Relaxed structures: ScCu2InO4

In ScCu2InO4, every Sc atom was replaced by Al, Ga or Bi. Each began in the structure of ScCu2InO4, and the atoms and the lattice relaxed within its symmetry.

AlCu2InO4 (P2/m), relaxed in PBE (VASP):
{"group": "P2/m", "cell": {"a": 5.475, "b": 3.103, "c": 6.043, "beta": 108.11}, "sites": [["Al", "1f", 0, 0.5, 0.5], ["Cu", "1a", 0, 0, 0], ["Cu", "1e", 0.5, 0.5, 0], ["In", "1g", 0.5, 0, 0.5], ["O", "2m", 0.0803, 0, 0.3246], ["O", "2n", 0.3572, 0.5, 0.6777]]}

GaCu2InO4 (P2/m), relaxed in PBE (VASP):
{"group": "P2/m", "cell": {"a": 5.547, "b": 3.189, "c": 6.1, "beta": 108.06}, "sites": [["Cu", "1a", 0, 0, 0], ["Cu", "1e", 0.5, 0.5, 0], ["Ga", "1f", 0, 0.5, 0.5], ["In", "1g", 0.5, 0, 0.5], ["O", "2m", 0.0877, 0, 0.3208], ["O", "2n", 0.3711, 0.5, 0.6803]]}

AlCu2InO4 (P2/m), held on the lattice of ScCu2InO4, relaxed in PBE (VASP):
{"group": "P2/m", "cell": {"a": 5.747, "b": 3.303, "c": 6.085, "beta": 107.98}, "sites": [["Al", "1f", 0, 0.5, 0.5], ["Cu", "1a", 0, 0, 0], ["Cu", "1e", 0.5, 0.5, 0], ["In", "1g", 0.5, 0, 0.5], ["O", "2m", 0.0848, 0, 0.3272], ["O", "2n", 0.355, 0.5, 0.6721]]}
